Relaxed structures: TiTaGe2

Biaxial strain was applied to TiTaGe2 in the (100) plane. Positive strain is tensile. Indices refer to the conventional cell of the ordered crystal (Pmm2). On the hexagonal axes of the simpler crystal in which Ti and Ta aren't told apart, (100) is of the type {11-20}. The atoms and the rest of the lattice relaxed, so that the only stress is the imposed one.

TiTaGe2 (Pmm2), -2% biaxial strain in the (100) plane, relaxed in PBEsol (GPAW):
{"group": "Pmm2", "cell": {"a": 3.05, "b": 4.131, "c": 5.056}, "sites": [["Ge", "1b", 0, 0.5, 0.6385], ["Ge", "1d", 0.5, 0.5, 0.1224], ["Ta", "1c", 0.5, 0, 0.4686], ["Ti", "1a", 0, 0, 0.9735]]}

TiTaGe2 (Pmm2), -1% biaxial strain in the (100) plane, relaxed in PBEsol (GPAW):
{"group": "Pmm2", "cell": {"a": 2.998, "b": 4.173, "c": 5.107}, "sites": [["Ge", "1b", 0, 0.5, 0.6409], ["Ge", "1d", 0.5, 0.5, 0.1258], ["Ta", "1c", 0.5, 0, 0.4659], ["Ti", "1a", 0, 0, 0.9705]]}

TiTaGe2 (Pmm2), +1% biaxial strain in the (100) plane, relaxed in PBEsol (GPAW):
{"group": "Pmm2", "cell": {"a": 2.925, "b": 4.257, "c": 5.211}, "sites": [["Ge", "1b", 0, 0.5, 0.6423], ["Ge", "1d", 0.5, 0.5, 0.1307], ["Ta", "1c", 0.5, 0, 0.463], ["Ti", "1a", 0, 0, 0.967]]}

TiTaGe2 (Pmm2), +2% biaxial strain in the (100) plane, relaxed in PBEsol (GPAW):
{"group": "Pmm2", "cell": {"a": 2.904, "b": 4.299, "c": 5.262}, "sites": [["Ge", "1b", 0, 0.5, 0.6418], ["Ge", "1d", 0.5, 0.5, 0.132], ["Ta", "1c", 0.5, 0, 0.4626], ["Ti", "1a", 0, 0, 0.9666]]}

TiTaGe2 (Pmm2), +2% biaxial strain in the (100) plane, other dimensions held, relaxed in PBEsol (GPAW):
{"group": "Pmm2", "cell": {"a": 2.957, "b": 4.299, "c": 5.262}, "sites": [["Ge", "1b", 0, 0.5, 0.6413], ["Ge", "1d", 0.5, 0.5, 0.1313], ["Ta", "1c", 0.5, 0, 0.4632], ["Ti", "1a", 0, 0, 0.9672]]}
